Relaxed structures: Li2TiF6

The amount of O in Li2TiF6 was varied, by putting it in place of one F atom in cells of 54, 27 and 9 atoms. In each cell the atoms and the lattice relaxed.

Li2TiF6 (P-31m), relaxed in OFR2 (VASP):
{"group": "P-31m", "cell": {"a": 4.848, "c": 4.403}, "sites": [["F", "6k", 0, 0.3163, 0.253], ["Li", "2c", "1/3", "2/3", 0], ["Ti", "1b", 0, 0, 0.5]]}

O substituting for F in Li2TiF6 (P-31m), 2.78% O, spin-polarized, relaxed in PBEsol (our DFT code):
54
Lattice="-7.3396 -4.2372 0.0159 7.3396 -4.2372 -0.0159 -2.4658 4.2372 8.8699" pbc="T T T"
Li 0.008 -5.656 0.01
Li 0.008 -2.818 0.01
F -0.79 -7.152 1.125
F -3.206 -5.567 1.127
F 1.675 -5.555 1.123
O -5.831 -4.237 1.11
F -0.917 -4.237 1.134
F 3.972 -4.237 1.125
F -3.206 -2.907 1.127
F 1.675 -2.919 1.123
F -0.79 -1.322 1.125
Ti -2.448 -4.237 2.214
Ti 2.441 -4.237 2.213
Ti -0.03 0 2.232
F -1.697 -5.558 3.314
F -4.018 -4.237 3.266
F 0.908 -4.237 3.304
F -6.584 -2.914 3.331
F -1.697 -2.917 3.314
F 3.2 -2.905 3.3
F -4.14 -1.332 3.316
F 0.756 -1.323 3.315
F -1.579 0 3.337
Li -4.908 -2.82 4.44
Li -0.006 -2.828 4.438
Li -2.458 -1.4 4.431
Li 2.431 -1.417 4.424
Li -2.458 1.4 4.431
Li -7.345 -1.41 4.454
F 4.119 -1.325 5.548
F -0.927 -4.237 5.57
F -3.221 -2.912 5.563
F 1.676 -2.91 5.554
F -5.664 -1.327 5.57
F -0.774 -1.331 5.568
F -3.368 0 5.569
F 1.521 0 5.56
F -0.774 1.331 5.568
Ti -2.463 -4.237 6.65
Ti -0.012 0 6.649
Ti -4.897 0 6.658
F -4.132 -1.327 7.745
F 0.758 -1.325 7.737
F -6.425 0 7.736
F -1.54 0 7.738
F 3.347 0 7.719
F -4.132 1.327 7.745
F 0.758 1.325 7.737
F -1.693 -2.923 7.759
F -1.693 2.923 7.759
Li -7.336 -1.423 8.876
Li 2.43 -1.409 8.854
Li -7.336 1.423 8.876
Li 2.43 1.409 8.854

O substituting for F in Li2TiF6 (P-31m), 5.56% O, spin-polarized, relaxed in PBEsol (our DFT code):
27
Lattice="-2.4693 4.2435 4.4422 -2.4693 -4.2435 4.4422 4.8818 0 4.4109" pbc="T T T"
Ti -0.038 0 2.228
F 3.318 0 3.229
F -1.703 -2.934 3.34
F 0.754 -1.324 3.308
F -1.582 0 3.338
F 0.754 1.324 3.308
F -1.703 2.934 3.34
Li -2.462 -1.412 4.451
Li -2.462 1.412 4.451
F -0.781 -1.322 5.563
F 1.516 0 5.555
F -0.781 1.322 5.563
Ti -0.013 0 6.648
F 0.744 -1.332 7.738
F -1.543 0 7.733
F 0.744 1.332 7.738
Li -0.037 -2.832 8.849
Li -0.037 2.832 8.849
Li -2.468 -1.422 8.874
Li -2.468 1.422 8.874
F 1.615 -2.923 9.972
F -0.793 -1.336 9.992
O -3.43 0 9.981
F 1.488 0 10.004
F -0.793 1.336 9.992
F 1.615 2.923 9.972
Ti -0.046 0 11.071

O substituting for F in Li2TiF6 (P-31m), 16.7% O, spin-polarized, relaxed in PBEsol (our DFT code):
9
Lattice="-0.0657 0 4.4268 4.9208 0 -0.0723 2.4604 4.2727 -0.0361" pbc="T T T"
Li 4.948 2.852 -0.072
Li 2.488 1.421 -0.036
F 4.143 1.327 1.044
O 1.519 0 1.111
F 1.683 2.946 1.08
Ti 4.884 0 2.146
F 3.27 0 3.182
F 0.72 1.316 3.338
F 3.18 2.957 3.302

O substituting for F in Li2TiF6 (P-31m), 16.7% O, spin-polarized, relaxed in OFR2 (VASP):
9
Lattice="-0.0648 0 4.4072 4.8922 0 -0.0713 2.4461 4.232 -0.0357" pbc="T T T"
F 4.117 1.327 1.038
O 1.533 0 1.105
F 1.671 2.905 1.073
Ti 4.853 0 2.141
F 3.249 0 3.185
F 0.724 1.319 3.33
F 3.17 2.913 3.294
Li 4.84 2.814 4.323
Li 2.394 1.418 4.359
